Relaxed structures: PbSiAs2

Sheets with different numbers of (0001) layers were taken from layered PbSiAs2, stacked as in the bulk. Indices refer to the conventional cell of the ordered crystal (R3m). Each sheet stands free in vacuum, and its atoms and in-plane lattice relaxed.

PbSiAs2 (R3m), relaxed in PBE+D3(BJ) (GPAW):
{"group": "R3m", "cell": {"a": 3.848, "c": 26.04}, "sites": [["As", "3a", 0, 0, 0.5138], ["As", "3a", 0, 0, 0.9768], ["Pb", "3a", 0, 0, 0.372], ["Si", "3a", 0, 0, 0.8873]]}

A sheet of PbSiAs2 (R3m), 1 layer, relaxed in PBE+D3(BJ) (GPAW):
4
Lattice="3.8989 0 0 -1.9494 3.3765 0 0 0 17.8516" pbc="T T F"
As 0 2.251 6.491
Si 1.949 1.126 7.516
As 1.949 1.126 9.84
Pb 0 0 11.361

A sheet of PbSiAs2 (R3m), 2 layers, relaxed in PBE+D3(BJ) (GPAW):
8
Lattice="3.8764 0 0 -1.9382 3.3571 0 0 0 26.7167" pbc="T T F"
As 0 2.238 6.546
Si 1.938 1.119 7.579
As 1.938 1.119 9.908
Pb 0 0 11.474
As 0 0 15.267
Si 0 2.238 16.301
As 0 2.238 18.628
Pb 1.938 1.119 20.175

A sheet of PbSiAs2 (R3m), 3 layers, relaxed in PBE+D3(BJ) (GPAW):
12
Lattice="3.8839 0 0 -1.9419 3.3635 0 0 0 35.5819" pbc="T T F"
As 0 2.242 6.635
Si 1.942 1.121 7.665
As 1.942 1.121 9.991
Pb 0 0 11.547
As 0 0 15.359
Si 0 2.242 16.39
As 0 2.242 18.71
Pb 1.942 1.121 20.263
As 1.942 1.121 24.044
Si 0 0 25.075
As 0 0 27.398
Pb 0 2.242 28.933
